Trigonal MoPt4Se5Te5 from first principles

This crystal was modelled from TiPt4Se5Te5 (P3m1; itself made from PtSe2 by substitution) by replacing Ti by Mo.

The geometry is from rev-vdW-DF2 (VASP, 450 eV cutoff) under symmetry constraints. Single-point runs followed with LAK (VASP).

Computing times, on virtual CPUs of a shared server
Method | k-points | One run
rev-vdW-DF2 (VASP) | 9×9×1 | 2.7 min on 8 CPUs
LAK (VASP) | 9×9×1 | 42 min on 2 CPUs
One run is the wall time to compute the 15-atom cell from scratch, at fixed geometry with those k-points, plus any analysis of its bands, orbitals and charges, which differs between methods.

A machine-learned potential finds that this structure, once disturbed, distorts and gains at least 24 meV per atom. The density of states is a broadened average over interpolated bands, and can be 20% or more from the value at the Fermi level itself.

The crystal is trigonal (P3m1). Its primitive cell in extended XYZ format, in Å:
15
Lattice="0 3.3504 1.9344 0 -3.3504 1.9344 26.7485 0 0" pbc="T T T"
Mo 21.627 0 0
Se 3.917 1.117 1.934
Se 14.441 1.117 1.934
Se 12.176 -1.117 1.934
Se 25.51 1.117 1.934
Se 22.991 -1.117 1.934
Te 1.476 -1.117 1.934
Te 9.444 1.117 1.934
Te 6.659 -1.117 1.934
Te 19.938 1.117 1.934
Te 17.166 -1.117 1.934
Pt 0.063 0 0
Pt 5.217 0 0
Pt 10.873 0 0
Pt 15.741 0 0

Formation energy (eV/atom): rev-vdW-DF2 gives −0.286
Volume per atom (Å³): rev-vdW-DF2 gives 23.11
Density of states within 0.4 eV of E_F (states/eV per atom): rev-vdW-DF2 gives 0.50, LAK gives 0.41

It has no band gap in rev-vdW-DF2, and the states at the Fermi level are mainly Mo d and Pt d.